Relaxed structures: Mg3Ir2RhGa3

Films of Mg3Ir2RhGa3 with (10-10) faces were cut to different thicknesses. Each has the bulk's composition, and bare surfaces. Indices refer to the conventional cell of the ordered crystal (P-62m). The in-plane lattice was held at the bulk's, and all atoms relaxed.

Mg3Ir2RhGa3 (P-62m), relaxed in PBEsol (VASP):
{"group": "P-62m", "cell": {"a": 7.256, "c": 3.024}, "sites": [["Ga", "3g", 0, 0.2894, 0.5], ["Ir", "2d", "1/3", "2/3", 0.5], ["Mg", "3f", 0, 0.6211, 0], ["Rh", "1a", 0, 0, 0]]}

The (10-10) surface of Mg3Ir2RhGa3 (P-62m), 6.3 Å film, relaxed in r2SCAN (VASP):
9
Lattice="7.2495 0 0 0 3.056 0 0 0 17.7618" pbc="T T F"
Mg 2.143 0 6.476
Ir 0.009 1.528 6.886
Ga 4.758 1.528 7.041
Rh 3.622 0 8.881
Mg 6.424 0 8.881
Ga 1.508 1.528 8.881
Ga 4.758 1.528 10.721
Ir 0.009 1.528 10.876
Mg 2.143 0 11.286

The (10-10) surface of Mg3Ir2RhGa3 (P-62m), 6.3 Å film, relaxed in PBEsol (VASP):
9
Lattice="7.2564 0 0 0 3.0238 0 0 0 17.7618" pbc="T T F"
Mg 2.154 0 6.46
Ir 0.006 1.512 6.884
Ga 4.768 1.512 7.041
Rh 3.619 0 8.881
Mg 6.415 0 8.881
Ga 1.508 1.512 8.881
Ga 4.768 1.512 10.72
Ir 0.006 1.512 10.878
Mg 2.154 0 11.302

The (10-10) surface of Mg3Ir2RhGa3 (P-62m), 12.6 Å film, relaxed in r2SCAN (VASP):
18
Lattice="7.2495 0 0 0 3.056 0 0 0 24.0449" pbc="T T F"
Mg 2.112 0 6.426
Ir 0.016 1.528 6.943
Ga 4.789 1.528 7.028
Rh 3.626 0 8.835
Mg 6.404 0 8.944
Ga 1.53 1.528 8.896
Ga 4.672 1.528 10.666
Ir 7.238 1.528 11.018
Mg 2.236 0 11.243
Mg 5.861 0 12.802
Ir 3.613 1.528 13.027
Ga 1.047 1.528 13.379
Mg 2.779 0 15.101
Ga 5.155 1.528 15.149
Rh 0.001 0 15.21
Ga 1.164 1.528 17.017
Ir 3.641 1.528 17.102
Mg 5.737 0 17.619

The (10-10) surface of Mg3Ir2RhGa3 (P-62m), 12.6 Å film, relaxed in PBEsol (VASP):
18
Lattice="7.2564 0 0 0 3.0238 0 0 0 24.0449" pbc="T T F"
Mg 2.126 0 6.412
Ir 0.014 1.512 6.936
Ga 4.796 1.512 7.022
Rh 3.626 0 8.829
Mg 6.399 0 8.944
Ga 1.528 1.512 8.892
Ga 4.674 1.512 10.668
Ir 7.248 1.512 11.016
Mg 2.244 0 11.238
Mg 5.872 0 12.807
Ir 3.62 1.512 13.029
Ga 1.045 1.512 13.377
Mg 2.771 0 15.101
Rh 7.254 0 15.216
Ga 5.157 1.512 15.153
Ga 1.168 1.512 17.022
Ir 3.642 1.512 17.109
Mg 5.754 0 17.633

The (10-10) surface of Mg3Ir2RhGa3 (P-62m), 18.8 Å film, relaxed in r2SCAN (VASP):
27
Lattice="7.2495 0 0 0 3.056 0 0 0 30.3281" pbc="T T F"
Mg 2.113 0 6.437
Ir 0.025 1.528 6.957
Ga 4.799 1.528 7.027
Rh 3.635 0 8.827
Ga 1.542 1.528 8.909
Mg 6.408 0 8.955
Ga 4.657 1.528 10.674
Ir 7.244 1.528 11.018
Mg 2.251 0 11.248
Mg 5.844 0 12.783
Ir 3.611 1.528 13.056
Ga 1.059 1.528 13.362
Mg 2.752 0 15.164
Rh 7.233 0 15.164
Ga 5.134 1.528 15.164
Ga 1.059 1.528 16.966
Ir 3.611 1.528 17.272
Mg 5.844 0 17.545
Mg 2.251 0 19.08
Ir 7.244 1.528 19.31
Ga 4.657 1.528 19.654
Mg 6.408 0 21.373
Ga 1.542 1.528 21.419
Rh 3.635 0 21.501
Ga 4.799 1.528 23.301
Ir 0.025 1.528 23.371
Mg 2.113 0 23.891

The (10-10) surface of Mg3Ir2RhGa3 (P-62m), 18.8 Å film, relaxed in PBEsol (VASP):
27
Lattice="7.2564 0 0 0 3.0238 0 0 0 30.3281" pbc="T T F"
Mg 2.121 0 6.423
Ir 0.014 1.512 6.949
Ga 4.798 1.512 7.025
Rh 3.629 0 8.827
Ga 1.534 1.512 8.901
Mg 6.396 0 8.954
Ga 4.661 1.512 10.677
Ir 7.255 1.512 11.014
Mg 2.259 0 11.243
Mg 5.862 0 12.787
Ir 3.622 1.512 13.058
Ga 1.067 1.512 13.358
Mg 2.756 0 15.164
Rh 7.25 0 15.164
Ga 5.147 1.512 15.164
Ga 1.067 1.512 16.97
Ir 3.622 1.512 17.271
Mg 5.862 0 17.541
Mg 2.259 0 19.085
Ir 7.255 1.512 19.314
Ga 4.661 1.512 19.652
Mg 6.396 0 21.375
Ga 1.534 1.512 21.427
Rh 3.629 0 21.501
Ga 4.798 1.512 23.303
Ir 0.014 1.512 23.379
Mg 2.121 0 23.905
